Computed properties of Co4VGe (Pmc21)

This crystal was modelled from Co4SiGe (Pmc21; itself made from Co2Si by substitution) by replacing Si by V.

How was it computed?
We optimised the atoms and lattice with plane-wave PBEsol in VASP, keeping the symmetry. For comparison we relaxed it with the machine-learned potential PET-OMat-S.

Computing times, on virtual CPUs of a shared Intel Xeon server
Method | k-points | One run
PBEsol (VASP) | 8×4×6 | 4.8 min on 8 CPUs
r2SCAN (VASP) | 8×4×6 | 18 min on 8 CPUs
PET-OMat-S | n/a | under 1 s on 1 CPU
One run is the wall time to compute the 12-atom cell from scratch, at fixed geometry with those k-points, plus any analysis of its bands, orbitals and charges, which differs between methods.

The density of states is a broadened average over interpolated bands, and can be 20% or more from the value at the Fermi level itself. The spins were started parallel, and another order may lie lower.

Where are the atoms?
data_Co4VGe
_symmetry_space_group_name_H-M 'Pmc21'
_symmetry_Int_Tables_number 26
_cell_length_a 3.642
_cell_length_b 7.297
_cell_length_c 4.913
_cell_angle_alpha 90
_cell_angle_beta 90
_cell_angle_gamma 90
loop_
_atom_site_label
_atom_site_fract_x
_atom_site_fract_y
_atom_site_fract_z
V1 0.5 0.153 0.6683
Co1 0 0.6768 0.3592
Co2 0.5 0.1719 0.1468
Co3 0.5 0.5241 0.0728
Co4 0 0.0021 0.4105
Ge1 0 0.3401 0.3424

What is known of its stability?
At 0 K, PET-OMat-S finds no imaginary vibration in a supercell of 48 atoms.

What does the calculation predict?
Property | PBEsol | PET-OMat-S
Formation energy (eV/atom) | −0.217 | −0.153
Spin moment per atom (μB) | 0.20 | n/a
Volume per atom (Å³) | 10.88 | 11.35
Bulk modulus (GPa) | n/a | 193
Density of states within 0.4 eV of E_F (states/eV per atom) | 0.99 | n/a

It has no band gap in PBEsol, and the states at the Fermi level are mainly Co d.